Relaxed structures: HfPdGe

In HfPdGe, every Hf atom was replaced by Zr, Nb or Ta. Each began in the structure of HfPdGe, and the atoms and the lattice relaxed within its symmetry.

HfPdGe (P63mc), relaxed in optB86b-vdW (VASP):
{"group": "P6_3mc", "cell": {"a": 4.287, "c": 6.565}, "sites": [["Ge", "2b", "1/3", "2/3", 0.7748], ["Hf", "2a", 0, 0, 0.4997], ["Pd", "2b", "1/3", "2/3", 0.1783]]}

HfPdGe (P63mc), relaxed in MS2 (GPAW):
{"group": "P6_3mc", "cell": {"a": 4.255, "c": 6.512}, "sites": [["Ge", "2b", "1/3", "2/3", 0.7746], ["Hf", "2a", 0, 0, 0.4981], ["Pd", "2b", "1/3", "2/3", 0.1801]]}

HfPdGe (P63mc), relaxed in LDA (SIESTA):
{"group": "P6_3mc", "cell": {"a": 4.226, "c": 6.455}, "sites": [["Ge", "2b", "1/3", "2/3", 0.7749], ["Hf", "2a", 0, 0, 0.4981], ["Pd", "2b", "1/3", "2/3", 0.1798]]}

ZrPdGe (P63mc), relaxed in optB86b-vdW (VASP):
{"group": "P6_3mc", "cell": {"a": 4.307, "c": 6.617}, "sites": [["Ge", "2b", "1/3", "2/3", 0.7738], ["Pd", "2b", "1/3", "2/3", 0.1809], ["Zr", "2a", 0, 0, 0.4981]]}

ZrPdGe (P63mc), relaxed in MS2 (GPAW):
{"group": "P6_3mc", "cell": {"a": 4.273, "c": 6.597}, "sites": [["Ge", "2b", "1/3", "2/3", 0.7739], ["Pd", "2b", "1/3", "2/3", 0.182], ["Zr", "2a", 0, 0, 0.4968]]}

ZrPdGe (P63mc), relaxed in LDA (SIESTA):
{"group": "P6_3mc", "cell": {"a": 4.248, "c": 6.525}, "sites": [["Ge", "2b", "1/3", "2/3", 0.7742], ["Pd", "2b", "1/3", "2/3", 0.1815], ["Zr", "2a", 0, 0, 0.4971]]}

NbPdGe (P63mc), relaxed in PBEsol (our DFT code):
{"group": "P6_3mc", "cell": {"a": 4.303, "c": 5.853}, "sites": [["Ge", "2b", "1/3", "2/3", 0.7563], ["Nb", "2a", 0, 0, 0.4893], ["Pd", "2b", "1/3", "2/3", 0.2072]]}

NbPdGe (P63mc), relaxed in optB86b-vdW (VASP):
{"group": "P6_3mc", "cell": {"a": 4.35, "c": 5.894}, "sites": [["Ge", "2b", "1/3", "2/3", 0.7554], ["Nb", "2a", 0, 0, 0.4893], ["Pd", "2b", "1/3", "2/3", 0.2081]]}

NbPdGe (P63mc), relaxed in MS2 (GPAW):
{"group": "P6_3mc", "cell": {"a": 4.308, "c": 5.862}, "sites": [["Ge", "2b", "1/3", "2/3", 0.7562], ["Nb", "2a", 0, 0, 0.4899], ["Pd", "2b", "1/3", "2/3", 0.2067]]}

NbPdGe (P63mc), relaxed in LDA (SIESTA):
{"group": "P6_3mc", "cell": {"a": 4.293, "c": 5.802}, "sites": [["Ge", "2b", "1/3", "2/3", 0.7558], ["Nb", "2a", 0, 0, 0.4894], ["Pd", "2b", "1/3", "2/3", 0.2076]]}

TaPdGe (P63mc), relaxed in PBEsol (our DFT code):
{"group": "P6_3mc", "cell": {"a": 4.305, "c": 5.831}, "sites": [["Ge", "2b", "1/3", "2/3", 0.7549], ["Pd", "2b", "1/3", "2/3", 0.2066], ["Ta", "2a", 0, 0, 0.4913]]}

TaPdGe (P63mc), relaxed in optB86b-vdW (VASP):
{"group": "P6_3mc", "cell": {"a": 4.35, "c": 5.855}, "sites": [["Ge", "2b", "1/3", "2/3", 0.7534], ["Pd", "2b", "1/3", "2/3", 0.207], ["Ta", "2a", 0, 0, 0.4925]]}

TaPdGe (P63mc), relaxed in MS2 (GPAW):
{"group": "P6_3mc", "cell": {"a": 4.307, "c": 5.825}, "sites": [["Ge", "2b", "1/3", "2/3", 0.7544], ["Pd", "2b", "1/3", "2/3", 0.2064], ["Ta", "2a", 0, 0, 0.492]]}

TaPdGe (P63mc), relaxed in LDA (SIESTA):
{"group": "P6_3mc", "cell": {"a": 4.293, "c": 5.756}, "sites": [["Ge", "2b", "1/3", "2/3", 0.7532], ["Pd", "2b", "1/3", "2/3", 0.2075], ["Ta", "2a", 0, 0, 0.4921]]}

NbPdGe (P63mc), held on the lattice of HfPdGe, relaxed in r2SCAN (our DFT code):
{"group": "P6_3mc", "cell": {"a": 4.269, "c": 6.629}, "sites": [["Ge", "2b", "1/3", "2/3", 0.7825], ["Nb", "2a", 0, 0, 0.4838], ["Pd", "2b", "1/3", "2/3", 0.1865]]}

NbPdGe (P63mc), held on the lattice of HfPdGe, relaxed in PBEsol (our DFT code):
{"group": "P6_3mc", "cell": {"a": 4.254, "c": 6.521}, "sites": [["Ge", "2b", "1/3", "2/3", 0.7772], ["Nb", "2a", 0, 0, 0.4846], ["Pd", "2b", "1/3", "2/3", 0.191]]}

NbPdGe (P63mc), held on the lattice of HfPdGe, relaxed in optB86b-vdW (VASP):
{"group": "P6_3mc", "cell": {"a": 4.287, "c": 6.564}, "sites": [["Ge", "2b", "1/3", "2/3", 0.777], ["Nb", "2a", 0, 0, 0.4842], ["Pd", "2b", "1/3", "2/3", 0.1917]]}

NbPdGe (P63mc), held on the lattice of HfPdGe, relaxed in MS2 (GPAW):
{"group": "P6_3mc", "cell": {"a": 4.255, "c": 6.511}, "sites": [["Ge", "2b", "1/3", "2/3", 0.776], ["Nb", "2a", 0, 0, 0.4866], ["Pd", "2b", "1/3", "2/3", 0.1902]]}

NbPdGe (P63mc), held on the lattice of HfPdGe, relaxed in LDA (SIESTA):
{"group": "P6_3mc", "cell": {"a": 4.226, "c": 6.455}, "sites": [["Ge", "2b", "1/3", "2/3", 0.7776], ["Nb", "2a", 0, 0, 0.4844], ["Pd", "2b", "1/3", "2/3", 0.1907]]}
